Relaxed structures: AlSBr

In AlSBr, every Al atom was replaced by Sc, Ga or In. Each began in the structure of AlSBr, and the atoms and the lattice relaxed within its symmetry.

AlSBr (C2/m), relaxed in BEEF-vdW (VASP):
{"group": "C2/m", "cell": {"a": 14.64, "b": 3.742, "c": 6.929, "beta": 108.07}, "sites": [["Al", "4i", 0.1788, 0, 0.0554], ["Br", "4i", 0.1079, 0, 0.3031], ["S", "4i", 0.1541, 0.5, 0.8479]]}

ScSBr (C2/m), relaxed in HSE06+D3 (VASP):
{"group": "C2/m", "cell": {"a": 13.37, "b": 4.21, "c": 7.292, "beta": 121.53}, "sites": [["Br", "4i", 0.1039, 0, 0.2858], ["S", "4i", 0.1477, 0.5, 0.8004], ["Sc", "4i", 0.1333, 0, 0.9606]]}

ScSBr (C2/m), relaxed in rVV10 (our DFT code):
{"group": "C2/m", "cell": {"a": 13.233, "b": 4.185, "c": 7.109, "beta": 121.35}, "sites": [["Br", "4i", 0.1093, 0, 0.9166], ["S", "4i", 0.1439, 0.5, 0.5014], ["Sc", "4i", 0.1324, 0, 0.3056]]}

ScSBr (C2/m), relaxed in BEEF-vdW (VASP):
{"group": "C2/m", "cell": {"a": 13.565, "b": 4.251, "c": 7.471, "beta": 120.76}, "sites": [["Br", "4i", 0.1021, 0, 0.2804], ["S", "4i", 0.1498, 0.5, 0.8078], ["Sc", "4i", 0.1347, 0, 0.9638]]}

ScSBr (C2/m), relaxed in r2SCAN+rVV10 (our DFT code):
{"group": "C2/m", "cell": {"a": 13.294, "b": 4.17, "c": 7.128, "beta": 122.05}, "sites": [["Br", "4i", 0.1074, 0, 0.9182], ["S", "4i", 0.1452, 0.5, 0.5002], ["Sc", "4i", 0.1325, 0, 0.3055]]}

GaSBr (C2/m), relaxed in rVV10 (our DFT code):
{"group": "C2/m", "cell": {"a": 14.288, "b": 3.752, "c": 6.621, "beta": 117.42}, "sites": [["Br", "4i", 0.1116, 0, 0.3201], ["Ga", "4i", 0.1736, 0, 0.0516], ["S", "4i", 0.1383, 0.5, 0.8115]]}

GaSBr (C2/m), relaxed in r2SCAN+D3(BJ) (our DFT code):
{"group": "C2/m", "cell": {"a": 14.203, "b": 3.698, "c": 6.657, "beta": 116.39}, "sites": [["Br", "4i", 0.112, 0, 0.3108], ["Ga", "4i", 0.1746, 0, 0.0499], ["S", "4i", 0.1411, 0.5, 0.8179]]}

GaSBr (C2/m), relaxed in BEEF-vdW (VASP):
{"group": "C2/m", "cell": {"a": 14.818, "b": 3.772, "c": 6.98, "beta": 109.85}, "sites": [["Br", "4i", 0.1082, 0, 0.3065], ["Ga", "4i", 0.1771, 0, 0.0558], ["S", "4i", 0.152, 0.5, 0.8412]]}

GaSBr (C2/m), relaxed in r2SCAN+rVV10 (our DFT code):
{"group": "C2/m", "cell": {"a": 14.178, "b": 3.696, "c": 6.633, "beta": 116.92}, "sites": [["Br", "4i", 0.1124, 0, 0.3122], ["Ga", "4i", 0.1746, 0, 0.0501], ["S", "4i", 0.14, 0.5, 0.8157]]}

GaSBr (C2/m), relaxed in vdW-DF-C09 (SIESTA):
{"group": "C2/m", "cell": {"a": 13.835, "b": 3.704, "c": 6.566, "beta": 117.43}, "sites": [["Br", "4i", 0.1114, 0, 0.9015], ["Ga", "4i", 0.1725, 0, 0.2954], ["S", "4i", 0.1344, 0.5, 0.4675]]}

InSBr (C2/m), relaxed in HSE06+D3 (VASP):
{"group": "C2/m", "cell": {"a": 14.088, "b": 4.043, "c": 7.287, "beta": 120.97}, "sites": [["Br", "4i", 0.1036, 0, 0.2866], ["In", "4i", 0.1409, 0, 0.9804], ["S", "4i", 0.1419, 0.5, 0.786]]}

InSBr (C2/m), relaxed in rVV10 (our DFT code):
{"group": "C2/m", "cell": {"a": 13.617, "b": 4.079, "c": 7.111, "beta": 118.06}, "sites": [["Br", "4i", 0.1091, 0, 0.9113], ["In", "4i", 0.139, 0, 0.3014], ["S", "4i", 0.1378, 0.5, 0.5089]]}

InSBr (C2/m), relaxed in r2SCAN+D3(BJ) (our DFT code):
{"group": "C2/m", "cell": {"a": 13.732, "b": 4.044, "c": 7.181, "beta": 120.26}, "sites": [["Br", "4i", 0.1062, 0, 0.9182], ["In", "4i", 0.1376, 0, 0.3024], ["S", "4i", 0.1406, 0.5, 0.5055]]}

InSBr (C2/m), relaxed in BEEF-vdW (VASP):
{"group": "C2/m", "cell": {"a": 14.492, "b": 4.116, "c": 7.508, "beta": 120.24}, "sites": [["Br", "4i", 0.1029, 0, 0.2839], ["In", "4i", 0.1441, 0, 0.9877], ["S", "4i", 0.1429, 0.5, 0.7925]]}

InSBr (C2/m), relaxed in r2SCAN+rVV10 (our DFT code):
{"group": "C2/m", "cell": {"a": 13.667, "b": 4.034, "c": 7.157, "beta": 120.02}, "sites": [["Br", "4i", 0.1067, 0, 0.9176], ["In", "4i", 0.1375, 0, 0.3024], ["S", "4i", 0.1402, 0.5, 0.5069]]}

GaSBr (C2/m), held on the lattice of AlSBr, relaxed in HSE06+D3 (VASP):
{"group": "C2/m", "cell": {"a": 14.279, "b": 3.691, "c": 6.804, "beta": 111.75}, "sites": [["Br", "4i", 0.1082, 0, 0.3088], ["Ga", "4i", 0.1752, 0, 0.0537], ["S", "4i", 0.1475, 0.5, 0.8334]]}

GaSBr (C2/m), held on the lattice of AlSBr, relaxed in rVV10 (our DFT code):
{"group": "C2/m", "cell": {"a": 14.059, "b": 3.728, "c": 6.648, "beta": 115.98}, "sites": [["Br", "4i", 0.1098, 0, 0.3218], ["Ga", "4i", 0.1722, 0, 0.0513], ["S", "4i", 0.1386, 0.5, 0.8139]]}

GaSBr (C2/m), held on the lattice of AlSBr, relaxed in r2SCAN+D3(BJ) (our DFT code):
{"group": "C2/m", "cell": {"a": 14.018, "b": 3.694, "c": 6.678, "beta": 115.21}, "sites": [["Br", "4i", 0.1102, 0, 0.3119], ["Ga", "4i", 0.1734, 0, 0.0496], ["S", "4i", 0.1414, 0.5, 0.8205]]}

GaSBr (C2/m), held on the lattice of AlSBr, relaxed in BEEF-vdW (VASP):
{"group": "C2/m", "cell": {"a": 14.607, "b": 3.742, "c": 6.915, "beta": 107.29}, "sites": [["Br", "4i", 0.1045, 0, 0.3152], ["Ga", "4i", 0.1763, 0, 0.0604], ["S", "4i", 0.1528, 0.5, 0.8451]]}

GaSBr (C2/m), held on the lattice of AlSBr, relaxed in r2SCAN+rVV10 (our DFT code):
{"group": "C2/m", "cell": {"a": 14.005, "b": 3.695, "c": 6.666, "beta": 115.66}, "sites": [["Br", "4i", 0.1106, 0, 0.3125], ["Ga", "4i", 0.1733, 0, 0.0493], ["S", "4i", 0.1406, 0.5, 0.8187]]}
